Relaxed structures: TiNb2Ge6

One point defect at a time was put into TiNb2Ge6: Ge vacancy (next to 5 Ge, 2 Nb and 3 Ti); Ge vacancy (next to 5 Ge, 4 Nb and 1 Ti); Nb vacancy. The perfect cell has 36 atoms. Its lattice was held, and the atoms relaxed.

A neutral Ge vacancy (next to 5 Ge, 2 Nb and 3 Ti) in TiNb2Ge6 (C222), 36-atom cell, relaxed in r2SCAN:
35
Lattice="-4.9474 0 -6.7819 4.9474 0 -6.7819 -4.9474 -8.5928 0" pbc="T T T"
Ge -3.692 -7.922 -11.357
Ge -1.213 -3.592 -11.366
Ge -3.732 -4.991 -11.324
Ge -1.262 -0.686 -11.336
Nb -1.19 -2.154 -9.131
Ge -6.203 -7.922 -8.989
Nb -3.7 -6.447 -9.049
Ge -6.163 -4.991 -9.021
Ge -1.222 -5.005 -9.048
Ge -3.668 -3.573 -9.023
Ge 1.213 -3.592 -8.979
Ge 1.262 -0.686 -9.01
Ge -3.628 -0.772 -8.94
Ti -4.907 -8.559 -6.771
Ti -0.041 -8.559 -6.793
Ge -2.474 -7.252 -6.782
Ge -7.421 -7.22 -6.782
Ge -4.942 -5.657 -6.784
Ge -0.006 -5.657 -6.779
Ti -2.474 -4.386 -6.782
Ti -7.421 -4.309 -6.782
Ge -4.743 -2.75 -6.801
Ge -0.204 -2.75 -6.763
Ge 2.474 -1.429 -6.782
Ge -1.32 -0.772 -4.624
Ge -3.745 -7.932 -4.475
Nb -6.197 -6.44 -4.539
Nb -1.247 -6.447 -4.515
Ge -3.725 -5.005 -4.516
Ge -1.279 -3.573 -4.54
Nb 1.225 -2.159 -4.521
Nb -3.757 -2.154 -4.433
Ge -6.149 -7.932 -2.307
Nb -1.225 -2.159 -2.261
Nb -3.698 -6.44 -2.243

A neutral Ge vacancy (next to 5 Ge, 2 Nb and 3 Ti) in TiNb2Ge6 (C222), 36-atom cell, relaxed in PBEsol:
35
Lattice="-4.9103 0 -6.7565 4.9103 0 -6.7565 -4.9103 -8.5283 0" pbc="T T T"
Ge -3.675 -7.854 -11.304
Ge -3.697 -4.956 -11.283
Ge -1.206 -3.561 -11.323
Ge -1.249 -0.686 -11.292
Nb -1.188 -2.138 -9.088
Ge -6.146 -7.854 -8.965
Nb -3.675 -6.399 -9.014
Ge -6.124 -4.956 -8.986
Ge -1.218 -4.971 -9.012
Ge -3.642 -3.553 -8.992
Ge 1.249 -0.686 -8.978
Ge 1.206 -3.561 -8.946
Ge -3.597 -0.769 -8.888
Ti -4.872 -8.491 -6.75
Ti -0.039 -8.491 -6.763
Ge -7.366 -7.175 -6.757
Ge -2.455 -7.185 -6.757
Ge -4.907 -5.62 -6.758
Ge -0.003 -5.62 -6.755
Ti -7.366 -4.272 -6.757
Ti -2.455 -4.341 -6.757
Ge -4.712 -2.722 -6.777
Ge 2.455 -1.429 -6.757
Ge -0.198 -2.722 -6.736
Ge -1.313 -0.769 -4.625
Ge -3.723 -7.874 -4.459
Nb -6.149 -6.393 -4.521
Nb -1.236 -6.399 -4.499
Ge -3.693 -4.971 -4.501
Ge -1.268 -3.553 -4.521
Nb 1.218 -2.142 -4.5
Nb -3.722 -2.138 -4.425
Ge -6.097 -7.874 -2.297
Nb -1.218 -2.142 -2.256
Nb -3.672 -6.393 -2.236

A neutral Ge vacancy (next to 5 Ge, 4 Nb and 1 Ti) in TiNb2Ge6 (C222), 36-atom cell, relaxed in r2SCAN:
35
Lattice="-4.9474 0 -6.7819 4.9474 0 -6.7819 -4.9474 -8.5928 0" pbc="T T T"
Ge -3.691 -5.238 -11.334
Ge -1.273 -3.554 -11.312
Ge -1.028 -0.603 -11.29
Ge -1.286 -7.873 -9.085
Ge -3.722 -3.621 -9.064
Ge -3.69 -0.709 -9.059
Ge 1.22 -0.633 -9.135
Ge -6.171 -7.849 -9.006
Nb -3.705 -6.426 -8.985
Ge -1.213 -4.978 -9.032
Ge 1.237 -3.565 -9.008
Nb -1.249 -2.135 -9.021
Ge -2.482 -7.22 -6.771
Ge -4.972 -5.702 -6.789
Ge 0.003 -5.742 -6.764
Ti -2.474 -4.317 -6.78
Ti 2.459 -4.29 -6.771
Ge -4.941 -2.934 -6.782
Ge 0.006 -2.91 -6.781
Ge 2.469 -1.35 -6.804
Ti 0.013 -0.025 -6.781
Ge -7.486 -7.236 -6.686
Ge -2.509 -1.346 -6.744
Ge -3.697 -7.915 -4.531
Nb -6.129 -6.41 -4.523
Nb -1.317 -6.398 -4.509
Ge -3.741 -4.981 -4.528
Ge -1.204 -3.59 -4.534
Nb -3.706 -2.214 -4.512
Nb 1.235 -2.145 -4.534
Ge -1.28 -0.683 -4.533
Nb -3.709 -6.449 -2.271
Nb -1.207 -2.141 -2.259
Ge -1.25 -4.983 -2.238
Ti -0.013 -0.023 -0.079

A neutral Ge vacancy (next to 5 Ge, 4 Nb and 1 Ti) in TiNb2Ge6 (C222), 36-atom cell, relaxed in PBEsol:
35
Lattice="-4.9103 0 -6.7565 4.9103 0 -6.7565 -4.9103 -8.5283 0" pbc="T T T"
Ge -3.659 -5.188 -11.292
Ge -1.264 -3.529 -11.273
Ge -1.025 -0.603 -11.248
Ge 1.21 -0.621 -9.112
Ge -6.132 -7.789 -8.964
Ge -1.261 -7.812 -9.037
Nb -3.677 -6.382 -8.961
Ge -1.209 -4.942 -8.997
Ge -3.69 -3.592 -9.03
Ge 1.234 -3.534 -8.976
Nb -1.239 -2.121 -8.993
Ge -3.668 -0.705 -9.02
Ge -4.937 -5.675 -6.764
Ti -2.457 -4.28 -6.756
Ge -4.908 -2.901 -6.759
Ge 0.006 -2.875 -6.757
Ge 2.451 -1.35 -6.777
Ti 0.012 -0.02 -6.755
Ge -2.461 -7.154 -6.746
Ge -0.002 -5.697 -6.743
Ti 2.442 -4.257 -6.747
Ge -2.484 -1.361 -6.729
Ge -7.443 -7.179 -6.644
Ge -3.669 -7.856 -4.514
Nb -6.083 -6.366 -4.501
Nb -1.296 -6.356 -4.492
Ge -3.706 -4.949 -4.512
Ge -1.195 -3.564 -4.519
Nb -3.676 -2.195 -4.5
Nb 1.228 -2.13 -4.516
Ge -1.278 -0.673 -4.517
Nb -3.681 -6.4 -2.259
Nb -1.202 -2.125 -2.254
Ge -1.242 -4.951 -2.23
Ti -0.009 -0.021 -0.066

A neutral Nb vacancy in TiNb2Ge6 (C222), 36-atom cell, relaxed in r2SCAN:
{"group": "C2", "cell": {"a": 9.895, "b": 13.564, "c": 9.915, "beta": 119.93}, "sites": [["Ge", "4c", 0.0772, 0.1708, 0.1564], ["Ge", "4c", 0.084, 0.6659, 0.6681], ["Ge", "4c", 0.0847, 0.1654, 0.6706], ["Ge", "4c", 0.087, 0.6666, 0.1686], ["Ge", "4c", 0.1549, 0.4949, 0.0788], ["Ge", "4c", 0.1651, 0.3345, 0.3309], ["Ge", "4c", 0.1658, 0.3348, 0.8344], ["Ge", "4c", 0.1671, 0.834, 0.3311], ["Ge", "4c", 0.1683, 0.8337, 0.8347], ["Ge", "4c", 0.1685, 0.0005, 0.5887], ["Ge", "4c", 0.1701, 0.0003, 0.0881], ["Ge", "4c", 0.1717, 0.4995, 0.5907], ["Nb", "2a", 0, 0.8343, 0], ["Nb", "2b", 0, 0.3327, 0.5], ["Nb", "2b", 0, 0.8334, 0.5], ["Nb", "4c", 0.2474, 0.6654, 0.9999], ["Nb", "4c", 0.2478, 0.1662, 0.4972], ["Ti", "4c", 0.0017, 0.5015, 0.2545], ["Ti", "4c", 0.0047, 0.999, 0.7546]]}

A neutral Nb vacancy in TiNb2Ge6 (C222), 36-atom cell, relaxed in PBEsol:
{"group": "C2", "cell": {"a": 9.821, "b": 13.513, "c": 9.841, "beta": 119.93}, "sites": [["Ge", "4c", 0.0775, 0.1709, 0.1571], ["Ge", "4c", 0.0838, 0.6658, 0.6679], ["Ge", "4c", 0.0842, 0.1656, 0.6706], ["Ge", "4c", 0.0866, 0.6661, 0.1683], ["Ge", "4c", 0.1556, 0.4943, 0.0783], ["Ge", "4c", 0.165, 0.3351, 0.3312], ["Ge", "4c", 0.1651, 0.335, 0.8351], ["Ge", "4c", 0.1669, 0.8339, 0.331], ["Ge", "4c", 0.1674, 0.8335, 0.8343], ["Ge", "4c", 0.168, 0.0008, 0.5875], ["Ge", "4c", 0.1693, 0.0003, 0.087], ["Ge", "4c", 0.1712, 0.4995, 0.5896], ["Nb", "2a", 0, 0.834, 0], ["Nb", "2b", 0, 0.3327, 0.5], ["Nb", "2b", 0, 0.8334, 0.5], ["Nb", "4c", 0.2472, 0.6654, 0.9998], ["Nb", "4c", 0.2476, 0.1666, 0.4968], ["Ti", "4c", 0.0016, 0.5016, 0.2542], ["Ti", "4c", 0.0047, 0.9989, 0.7543]]}
